Relaxed structures: Pb2AlNbO6

In Pb2AlNbO6, every Al atom was replaced by Sc, Ga or Bi. Each began in the structure of Pb2AlNbO6, and the atoms and the lattice relaxed within its symmetry.

Pb2AlNbO6 (P4/mmm), relaxed in BEEF-vdW (VASP):
{"group": "P4/mmm", "cell": {"a": 3.996, "c": 7.912}, "sites": [["Al", "1c", 0.5, 0.5, 0], ["Nb", "1d", 0.5, 0.5, 0.5], ["O", "2e", 0, 0.5, 0.5], ["O", "2f", 0, 0.5, 0], ["O", "2h", 0.5, 0.5, 0.2474], ["Pb", "2g", 0, 0, 0.2181]]}

Pb2ScNbO6 (P4/mmm), unstable to distortion according to a learned potential, relaxed in BEEF-vdW (VASP):
{"group": "P4/mmm", "cell": {"a": 4.103, "c": 8.251}, "sites": [["Nb", "1d", 0.5, 0.5, 0.5], ["O", "2e", 0, 0.5, 0.5], ["O", "2f", 0, 0.5, 0], ["O", "2h", 0.5, 0.5, 0.262], ["Pb", "2g", 0, 0, 0.2226], ["Sc", "1c", 0.5, 0.5, 0]]}

Pb2GaNbO6 (P4/mmm), unstable to distortion according to a learned potential, relaxed in BEEF-vdW (VASP):
{"group": "P4/mmm", "cell": {"a": 4.028, "c": 8.082}, "sites": [["Ga", "1c", 0.5, 0.5, 0], ["Nb", "1d", 0.5, 0.5, 0.5], ["O", "2e", 0, 0.5, 0.5], ["O", "2f", 0, 0.5, 0], ["O", "2h", 0.5, 0.5, 0.2545], ["Pb", "2g", 0, 0, 0.2189]]}

Pb2BiNbO6 (P4/mmm), unstable to distortion according to a learned potential, relaxed in BEEF-vdW (VASP):
{"group": "P4/mmm", "cell": {"a": 4.303, "c": 8.549}, "sites": [["Bi", "1c", 0.5, 0.5, 0], ["Nb", "1d", 0.5, 0.5, 0.5], ["O", "2e", 0, 0.5, 0.5], ["O", "2f", 0, 0.5, 0], ["O", "2h", 0.5, 0.5, 0.2751], ["Pb", "2g", 0, 0, 0.2497]]}

Pb2ScNbO6 (P4/mmm), held on the lattice of Pb2AlNbO6, relaxed in BEEF-vdW (VASP):
{"group": "P4/mmm", "cell": {"a": 3.996, "c": 7.913}, "sites": [["Nb", "1d", 0.5, 0.5, 0.5], ["O", "2e", 0, 0.5, 0.5], ["O", "2f", 0, 0.5, 0], ["O", "2h", 0.5, 0.5, 0.2585], ["Pb", "2g", 0, 0, 0.2244], ["Sc", "1c", 0.5, 0.5, 0]]}
